Relaxed structures: Pb2ZrTiO6

Hydrostatic pressure was applied to Pb2ZrTiO6. The atoms and the lattice relaxed at each pressure.

Pb2ZrTiO6 (Fm-3m), at 2.5 GPa, relaxed in PBE (ABINIT):
{"group": "Fm-3m", "cell": {"a": 8.107}, "sites": [["O", "24e", 0, 0, 0.2577], ["Pb", "8c", 0.25, 0.25, 0.25], ["Ti", "4b", 0, 0, 0.5], ["Zr", "4a", 0, 0, 0]]}

Pb2ZrTiO6 (Fm-3m), at 5 GPa, relaxed in r2SCAN (VASP):
{"group": "Fm-3m", "cell": {"a": 8.023}, "sites": [["O", "24e", 0, 0, 0.2576], ["Pb", "8c", 0.25, 0.25, 0.25], ["Ti", "4b", 0, 0, 0.5], ["Zr", "4a", 0, 0, 0]]}

Pb2ZrTiO6 (Fm-3m), at 5 GPa, relaxed in PBE (ABINIT):
{"group": "Fm-3m", "cell": {"a": 8.07}, "sites": [["O", "24e", 0, 0, 0.2577], ["Pb", "8c", 0.25, 0.25, 0.25], ["Ti", "4b", 0, 0, 0.5], ["Zr", "4a", 0, 0, 0]]}

Pb2ZrTiO6 (Fm-3m), at 7.5 GPa, relaxed in r2SCAN (VASP):
{"group": "Fm-3m", "cell": {"a": 7.991}, "sites": [["O", "24e", 0, 0, 0.2577], ["Pb", "8c", 0.25, 0.25, 0.25], ["Ti", "4b", 0, 0, 0.5], ["Zr", "4a", 0, 0, 0]]}

Pb2ZrTiO6 (Fm-3m), at 7.5 GPa, relaxed in PBE (ABINIT):
{"group": "Fm-3m", "cell": {"a": 8.035}, "sites": [["O", "24e", 0, 0, 0.2578], ["Pb", "8c", 0.25, 0.25, 0.25], ["Ti", "4b", 0, 0, 0.5], ["Zr", "4a", 0, 0, 0]]}
